Relaxed structures: La2IrIn8

One point defect at a time was put into La2IrIn8: In-on-La antisite; In interstitial. The perfect cell has 33 atoms. Its lattice was held, and the atoms relaxed.

La2IrIn8 (P4/mmm), relaxed in r2SCAN:
{"group": "P4/mmm", "cell": {"a": 4.729, "c": 12.424}, "sites": [["In", "2e", 0, 0.5, 0.5], ["In", "2h", 0.5, 0.5, 0.3052], ["In", "4i", 0, 0.5, 0.1182], ["Ir", "1a", 0, 0, 0], ["La", "2g", 0, 0, 0.3051]]}

La2IrIn8 (P4/mmm), relaxed in PBEsol:
{"group": "P4/mmm", "cell": {"a": 4.685, "c": 12.265}, "sites": [["In", "2e", 0, 0.5, 0.5], ["In", "2h", 0.5, 0.5, 0.3069], ["In", "4i", 0, 0.5, 0.1197], ["Ir", "1a", 0, 0, 0], ["La", "2g", 0, 0, 0.3055]]}

A neutral In-on-La antisite in La2IrIn8 (P4/mmm), 33-atom cell, relaxed in r2SCAN:
{"group": "Cmm2", "cell": {"a": 6.688, "b": 20.064, "c": 12.424}, "sites": [["In", "2a", 0, 0, 0.3259], ["In", "2b", 0, 0.5, 0.3073], ["In", "2b", 0, 0.5, 0.6957], ["In", "4c", 0.25, 0.25, 0.1172], ["In", "4c", 0.25, 0.25, 0.4988], ["In", "4c", 0.25, 0.25, 0.8816], ["In", "4e", 0, 0.1612, 0.3023], ["In", "4e", 0, 0.167, 0.6964], ["In", "8f", 0.2449, 0.0811, 0.1195], ["In", "8f", 0.2486, 0.4159, 0.8816], ["In", "8f", 0.2497, 0.0837, 0.4978], ["Ir", "2a", 0, 0, 0.9938], ["Ir", "4e", 0, 0.333, 0], ["La", "2a", 0, 0, 0.6951], ["La", "4e", 0, 0.3315, 0.3027], ["La", "4e", 0, 0.3328, 0.6943]]}

A neutral In-on-La antisite in La2IrIn8 (P4/mmm), 33-atom cell, relaxed in PBEsol:
{"group": "Cmm2", "cell": {"a": 6.625, "b": 19.876, "c": 12.265}, "sites": [["In", "2a", 0, 0, 0.3201], ["In", "2b", 0, 0.5, 0.309], ["In", "2b", 0, 0.5, 0.6936], ["In", "4c", 0.25, 0.25, 0.1191], ["In", "4c", 0.25, 0.25, 0.4992], ["In", "4c", 0.25, 0.25, 0.8804], ["In", "4e", 0, 0.1626, 0.3049], ["In", "4e", 0, 0.1669, 0.6946], ["In", "8f", 0.2453, 0.0813, 0.1206], ["In", "8f", 0.2485, 0.4159, 0.8799], ["In", "8f", 0.2489, 0.0836, 0.4983], ["Ir", "2a", 0, 0, 0.9938], ["Ir", "4e", 0, 0.3331, 0.0005], ["La", "2a", 0, 0, 0.6952], ["La", "4e", 0, 0.3319, 0.3037], ["La", "4e", 0, 0.3328, 0.6941]]}

A neutral In interstitial in La2IrIn8 (P4/mmm), 33-atom cell, relaxed in r2SCAN:
{"group": "Amm2", "cell": {"a": 12.424, "b": 20.064, "c": 6.688}, "sites": [["In", "2b", 0.5, 0, 0.0538], ["In", "4c", 0.2751, 0, 0.1819], ["In", "4e", 0.5, 0.0838, 0.4186], ["In", "4e", 0.5, 0.1199, 0.8414], ["In", "4e", 0.5, 0.2366, 0.4495], ["In", "8f", 0.1169, 0.0834, 0.918], ["In", "8f", 0.1169, 0.0851, 0.4249], ["In", "8f", 0.118, 0.2485, 0.9099], ["In", "8f", 0.293, 0.1686, 0.66], ["Ir", "2a", 0, 0, 0.6696], ["Ir", "4d", 0, 0.1672, 0.166], ["La", "4c", 0.3084, 0, 0.6812], ["La", "8f", 0.3058, 0.1654, 0.1621]]}

A neutral In interstitial in La2IrIn8 (P4/mmm), 33-atom cell, relaxed in PBEsol:
{"group": "Amm2", "cell": {"a": 12.265, "b": 19.876, "c": 6.625}, "sites": [["In", "2b", 0.5, 0, 0.0442], ["In", "4c", 0.278, 0, 0.1843], ["In", "4e", 0.5, 0.0822, 0.4152], ["In", "4e", 0.5, 0.1209, 0.8406], ["In", "4e", 0.5, 0.2359, 0.4502], ["In", "8f", 0.1182, 0.0852, 0.4253], ["In", "8f", 0.1184, 0.0833, 0.9189], ["In", "8f", 0.1193, 0.2484, 0.9103], ["In", "8f", 0.2932, 0.1687, 0.66], ["Ir", "2a", 0, 0, 0.6701], ["Ir", "4d", 0, 0.1671, 0.1668], ["La", "4c", 0.3085, 0, 0.6818], ["La", "8f", 0.3063, 0.1654, 0.1624]]}
